Crystal record: Ba2Y2AsP (Imma)

Ba2Y2AsP was derived from BaScAs (P4/nmm) by replacing 50% of the As by P in an ordered pattern, then replacing Sc by Y.

The geometry is from r2SCAN (500 eV cutoff) under symmetry constraints. Values from the hybrid HSE06 and PBEsol follow a separate relaxation.

Computing times, on virtual CPUs of a shared Intel Xeon server
Method | k-points | One run
r2SCAN | 6×6×6 | 2.1 min on 2 CPUs
PBEsol | 6×6×6 | 1.8 min on 2 CPUs
r2SCAN+rVV10 | 6×6×6 | 92 s on 2 CPUs
HSE03 | 6×6×6 | 79 s on 16 CPUs
HSE06 | 6×6×6 | 82 s on 16 CPUs
One run is the wall time to compute the 12-atom cell from scratch, at fixed geometry with those k-points, plus any analysis of its bands, orbitals and charges, which differs between methods.

The formation energy's elemental references include orthorhombic P. HSE06 tends to make a metal's bands too wide and its moments too large, so a GGA is often nearer to measurement. The density of states is a broadened average over interpolated bands, and can be 20% or more from the value at the Fermi level itself.

The crystal is orthorhombic (Imma). Its primitive cell in POSCAR format:
Ba2Y2AsP
1.0
-4.5201 4.5201 0
-4.5182 -4.5182 0
4.5192 -0.001 10.8072
Y P As Ba
4 2 2 4
Direct
0 0.0008 0
0.5 0.4992 0
0 0.4992 0
0.5 0.0008 0
0.1679 0.1679 0.8358
0.8321 0.3321 0.1642
0.6613 0.6613 0.8227
0.3387 0.8387 0.1773
0.9016 0.9016 0.3032
0.4026 0.4026 0.3052
0.5974 0.0974 0.6948
0.0984 0.5984 0.6968

Property | Method and value
Formation energy (eV/atom) | r2SCAN gives −1.030, HSE06 gives −0.989, PBEsol gives −0.885
Volume per atom (Å³) | r2SCAN gives 36.79, HSE06 gives 36.61, PBEsol gives 34.05
Density of states within 0.4 eV of E_F (states/eV per atom) | r2SCAN gives 0.83, HSE06 gives 0.62, PBEsol gives 1.03
Highest phonon at Γ (cm⁻¹) | r2SCAN gives 238, PBEsol gives 240

It has no band gap in r2SCAN. It has none in HSE03 or HSE06 either.

At 0 K, r2SCAN finds it unstable, with imaginary vibration at the zone centre (down to 39i cm⁻¹).